Computed properties of MgGe2SiO5 (P3m1)

This crystal was built from ZnGe2SnO5 (P3m1; itself made from Ge2Sb2Te5 by substitution) by replacing Zn by Mg, then replacing Sn by Si.

How was it computed?
The DFT code relaxed the cell in rVV10, with the DFT code's soft PAW datasets, plane waves to 420 eV, Gaussian smearing of 0.1 eV. A copy was also relaxed with r2SCAN+rVV10.

Computing times, on virtual CPUs of a shared Intel Xeon (Granite Rapids) server
Method | k-points | One run
rVV10 | 11×11×2 | 92 s on 1 CPU
r2SCAN+rVV10 | 11×11×2 | 67 s on 1 CPU
One run is the wall time to compute the 9-atom cell from scratch, at fixed geometry with those k-points, plus any analysis of its bands, orbitals and charges, which differs between methods.

A machine-learned potential finds that this structure, once disturbed, distorts and gains at least 136 meV per atom. The geometry comes from the rVV10 functional, which tends to make lattice constants too large, by up to about 3%.

Where are the atoms?
The crystal is trigonal (P3m1). Its primitive cell in JSON:
{"lattice_angstrom": [[3.0144, 0.0, 0.0], [-1.5072, 2.6106, 0.0], [0.0, 0.0, 15.4005]], "species": ["O", "O", "O", "O", "O", "Mg", "Ge", "Ge", "Si"], "fractional": [[0.0, 0.0, 0.0339], [0.6667, 0.3333, 0.7722], [0.3333, 0.6667, 0.2983], [0.3333, 0.6667, 0.585], [0.6667, 0.3333, 0.4065], [0.0, 0.0, 0.6081], [0.3333, 0.6667, 0.84], [0.6667, 0.3333, 0.1008], [0.0, 0.0, 0.3552]]}

Mg has 3 O at 1.78 Å; Si has 6 O at 1.91 to 1.95 Å; Ge has 3 O at 2.02 to 2.03 Å.

What does the calculation predict?
Property | rVV10 | r2SCAN+rVV10
Band gap (eV) | 0.21 | 0.21
Formation energy (eV/atom) | −1.648 | −1.641
Volume per atom (Å³) | 13.47 | 12.97